Relaxed structures: PtPdSe2S2

Biaxial strain was applied to PtPdSe2S2 in the (001) plane. Positive strain is tensile. Indices refer to the conventional cell of the ordered crystal (P21/c). The atoms and the rest of the lattice relaxed, so that the only stress is the imposed one.

PtPdSe2S2 (P21/c), -0.8% biaxial strain in the (001) plane, relaxed in PBEsol (VASP):
{"group": "P2_1/c", "cell": {"a": 5.624, "b": 7.934, "c": 5.546, "beta": 90.62}, "sites": [["Pd", "2a", 0, 0, 0], ["Pt", "2d", 0.5, 0, 0.5], ["S", "4e", 0.3853, 0.5725, 0.6115], ["Se", "4e", 0.1136, 0.1041, 0.606]]}

PtPdSe2S2 (P21/c), +0.8% biaxial strain in the (001) plane, relaxed in PBEsol (VASP):
{"group": "P2_1/c", "cell": {"a": 5.715, "b": 8.062, "c": 5.522, "beta": 90.71}, "sites": [["Pd", "2a", 0, 0, 0], ["Pt", "2d", 0.5, 0, 0.5], ["S", "4e", 0.3836, 0.5702, 0.611], ["Se", "4e", 0.1166, 0.1007, 0.6058]]}

PtPdSe2S2 (P21/c), +1.6% biaxial strain in the (001) plane, relaxed in PBEsol (VASP):
{"group": "P2_1/c", "cell": {"a": 5.76, "b": 8.126, "c": 5.511, "beta": 90.75}, "sites": [["Pd", "2a", 0, 0, 0], ["Pt", "2d", 0.5, 0, 0.5], ["S", "4e", 0.3829, 0.5692, 0.6107], ["Se", "4e", 0.1181, 0.0991, 0.6057]]}

PtPdSe2S2 (P21/c), +1.6% biaxial strain in the (001) plane, other dimensions held, relaxed in PBEsol (VASP):
{"group": "P2_1/c", "cell": {"a": 5.76, "b": 8.126, "c": 5.533, "beta": 90.68}, "sites": [["Pd", "2a", 0, 0, 0], ["Pt", "2d", 0.5, 0, 0.5], ["S", "4e", 0.3829, 0.5685, 0.6115], ["Se", "4e", 0.118, 0.0985, 0.6064]]}
